Relaxed structures: ZnS

The amount of Br in ZnS was varied, by putting it in place of one S atom in cells of 54, 32 and 16 atoms. In each cell the atoms and the lattice relaxed.

ZnS (F-43m), relaxed in rSCAN (VASP):
{"group": "F-43m", "cell": {"a": 5.382}, "sites": [["S", "4c", 0.25, 0.25, 0.25], ["Zn", "4a", 0, 0, 0]]}

Br substituting for S in ZnS (F-43m), 3.7% Br, relaxed in PBEsol (GPAW):
{"group": "F-43m", "cell": {"a": 16.17}, "sites": [["Br", "4d", 0.25, 0.25, 0.75], ["S", "16e", 0.0832, 0.0832, 0.0832], ["S", "16e", 0.0833, 0.0833, 0.4167], ["S", "24g", 0.0838, 0.25, 0.25], ["S", "48h", 0.0824, 0.0824, 0.7513], ["Zn", "4a", 0, 0, 0], ["Zn", "16e", 0.1568, 0.1568, 0.6568], ["Zn", "16e", 0.1666, 0.1666, 0.3334], ["Zn", "24f", 0, 0, 0.3337], ["Zn", "48h", 0.0015, 0.1669, 0.1669]]}

Br substituting for S in ZnS (F-43m), 3.7% Br, relaxed in LDA (CP2K):
{"group": "F-43m", "cell": {"a": 16.029}, "sites": [["Br", "4d", 0.25, 0.25, 0.75], ["S", "16e", 0.0832, 0.0832, 0.0832], ["S", "16e", 0.0833, 0.0833, 0.4167], ["S", "24g", 0.0838, 0.25, 0.25], ["S", "48h", 0.0824, 0.0824, 0.7513], ["Zn", "4a", 0, 0, 0], ["Zn", "16e", 0.157, 0.157, 0.657], ["Zn", "16e", 0.1666, 0.1666, 0.3334], ["Zn", "24f", 0, 0, 0.3337], ["Zn", "48h", 0.0014, 0.1669, 0.1669]]}

Br substituting for S in ZnS (F-43m), 6.25% Br, relaxed in PBEsol (GPAW):
{"group": "I-43m", "cell": {"a": 10.821}, "sites": [["Br", "2a", 0, 0, 0], ["S", "6b", 0, 0, 0.5], ["S", "24g", 0.0018, 0.2517, 0.2517], ["Zn", "8c", 0.1403, 0.1403, 0.8597], ["Zn", "24g", 0.124, 0.3759, 0.6241]]}

Br substituting for S in ZnS (F-43m), 6.25% Br, relaxed in LDA (CP2K):
{"group": "I-43m", "cell": {"a": 10.728}, "sites": [["Br", "2a", 0, 0, 0], ["S", "6b", 0, 0, 0.5], ["S", "24g", 0.0019, 0.2517, 0.2517], ["Zn", "8c", 0.1402, 0.1402, 0.8598], ["Zn", "24g", 0.124, 0.3759, 0.6241]]}

Br substituting for S in ZnS (F-43m), 12.5% Br, relaxed in PBEsol (GPAW):
{"group": "F-43m", "cell": {"a": 10.88}, "sites": [["Br", "4d", 0.25, 0.25, 0.75], ["S", "4c", 0.25, 0.25, 0.25], ["S", "24f", 0, 0, 0.2461], ["Zn", "16e", 0.109, 0.109, 0.609], ["Zn", "16e", 0.126, 0.126, 0.126]]}

Br substituting for S in ZnS (F-43m), 12.5% Br, relaxed in LDA (ABINIT):
{"group": "F-43m", "cell": {"a": 10.751}, "sites": [["Br", "4d", 0.25, 0.25, 0.75], ["S", "4c", 0.25, 0.25, 0.25], ["S", "24f", 0, 0, 0.2462], ["Zn", "16e", 0.1093, 0.1093, 0.6093], ["Zn", "16e", 0.1258, 0.1258, 0.1258]]}

Br substituting for S in ZnS (F-43m), 12.5% Br, relaxed in rSCAN (VASP):
{"group": "F-43m", "cell": {"a": 10.925}, "sites": [["Br", "4d", 0.25, 0.25, 0.75], ["S", "4c", 0.25, 0.25, 0.25], ["S", "24f", 0, 0, 0.2438], ["Zn", "16e", 0.1022, 0.1022, 0.6022], ["Zn", "16e", 0.1256, 0.1256, 0.1256]]}
